Crystal record: NaCuRe2O8 (I-4)

This crystal was derived from AgAuRe2O8 (I-4; itself made from AgReO4 by substitution) by replacing Ag by Cu, then replacing Cu by Na, then replacing Au by Cu.

PBEsol: plane-wave DFT (our DFT code), gave the structure
LDA+U: local-orbital DFT (SIESTA; U = 5 eV on Cu 3d), at the PBEsol geometry
SevenNet-l3i5: machine-learned potential, relaxed for itself

Computing times, on virtual CPUs of a shared Intel Xeon (Granite Rapids) server
Method | k-points | One run
PBEsol (our DFT code) | 6×6×6 | 2.5 min on 1 CPU
LDA+U (SIESTA) | 6×6×6 | not given
r2SCAN (our DFT code) | 6×6×6 | 91 s on 1 CPU
SevenNet-l3i5 | n/a | under 1 s on 1 CPU
One run is the wall time to compute the 12-atom cell from scratch, at fixed geometry with those k-points, plus any analysis of its bands, orbitals and charges, which differs between methods.

An atom moved by 0.9 Å as the cell relaxed, so its bonds may not be those that it was built with. The cell's proportions changed by 48% as it relaxed. A machine-learned potential finds that this structure, once disturbed, distorts and gains at least 34 meV per atom. The relaxed crystal lies within 0.1 Å of the higher symmetry F-43m. In a test of crystals so near a higher symmetry, about one in twenty had stopped over 1 meV per atom short of its minimum. Spin-orbit coupling is left out of the properties listed below, though the crystal holds Re.

Property | PBEsol | LDA+U | SevenNet-l3i5
Band gap (eV) | 2.01 | 2.58 | n/a
Formation energy (eV/atom) | −1.505 | n/a | −1.470
Volume per atom (Å³) | 14.61 | n/a | 15.42
Highest TO phonon at Γ (cm⁻¹) | 1054 | n/a | 1027

In PBEsol the gap is nearly direct; the valence edge is mainly Cu d; the conduction edge is mainly Re d and O p.

At 0 K, PBEsol finds it unstable, with imaginary vibration at the zone centre (down to 38i cm⁻¹).

The crystal is tetragonal, I-4 (No. 82), with a = 6.285 Å, c = 8.874 Å. Its sites are O 8g (0.228, 0.001, 0.114), 8g (0.003, 0.277, 0.362); Na 2b (0, 0, 1/2); Re 2a (0, 0, 0), 2c (0, 1/2, 1/4); Cu 2d (1/2, 0, 1/4). Na has 4 O at 2.13 Å; Cu has 4 O at 2.09 Å; Re has 4 O at 1.72 to 1.76 Å.